Computed properties of Cd2YSbO6 (R3)

This crystal was built from Mg2YBiO6 (R3) by replacing Mg by Cd, then replacing Bi by Sb.

How was it computed?
We optimised the atoms and lattice with plane-wave r2SCAN in our DFT code, keeping the symmetry. We then ran G0W0@r2SCAN (VASP) on the result. For comparison we relaxed it with PBEsol (our DFT code).

Computing times, on virtual CPUs of a shared AMD EPYC server
Method | k-points | One run
r2SCAN (our DFT code) | 6×6×6 | 74 s on 1 CPU
PBEsol (our DFT code) | 6×6×6 | 40 s on 1 CPU
r2SCAN (our DFT code, second run) | 6×6×6 | 42 s on 1 CPU
HSE06 (our DFT code) | 3×3×3 | 38 s on 1 CPU
M05-2X (VASP) | 3×3×3 | not given
G0W0@r2SCAN (VASP) | 3×3×3 | not given
QSGW (VASP) | 2×2×2 | not given
G0W0+BSE (VASP) | 6×6×6 | not given
One run is the wall time to compute the 10-atom cell from scratch, at fixed geometry with those k-points, plus any analysis of its bands, orbitals and charges, which differs between methods. The time of a method with +BSE in its name includes its semilocal bands and screening, but not the run whose gap it borrows.

The G0W0@r2SCAN gap is rough, as its basis and k-mesh aren't fully converged. Spin-orbit coupling is left out of the properties listed below, though the crystal holds Sb.

What does the calculation predict?
Method | Band gap (eV) | Formation energy (eV/atom) | Volume per atom (Å³) | Mean static permittivity
r2SCAN | 2.51 | −2.090 | 13.17 | 15.3
G0W0@r2SCAN | 3.60 | n/a | n/a | n/a
PBEsol | 1.86 | −1.911 | 13.09 | 16.6

In r2SCAN the gap is direct; the valence edge is mainly O p; the conduction edge is mainly Cd s and O s. QSGW tends to overestimate gaps. The self-consistent QSGW in the program VASP gives a band gap of 4.56 eV. M05-2X typically makes a semiconductor's gap 2.1 eV too wide. The hybrid M05-2X in the program VASP disagrees on the band gap, giving 6.94 eV. Excitons were added by the Bethe-Salpeter equation (G0W0+BSE, in VASP), on r2SCAN bands moved rigidly to the gap of G0W0@r2SCAN. The equation's k-mesh and limited bands can put its refractive index 5% off, or 10% near the absorption edge. Too narrow a borrowed gap puts the excitons too low by as much, and an index too high. In G0W0+BSE, the mean refractive index at 589 nm is 2.08.

What is known of its stability?
At 0 K, r2SCAN finds no imaginary vibration at the zone centre.

Where are the atoms?
The crystal is trigonal (R3). Its primitive cell in fractional coordinates:
a, b, c = 5.829, 5.829, 5.829 Å; α, β, γ = 57.41°, 57.41°, 57.41°
O 0.3959 0.7662 0.1687
O 0.7662 0.1687 0.3959
O 0.1687 0.3959 0.7662
O 0.6309 0.3068 0.8661
O 0.3068 0.8661 0.6309
O 0.8661 0.6309 0.3068
Cd 0.7379 0.7379 0.7379
Cd 0.2331 0.2331 0.2331
Y 0.01 0.01 0.01
Sb 0.5154 0.5154 0.5154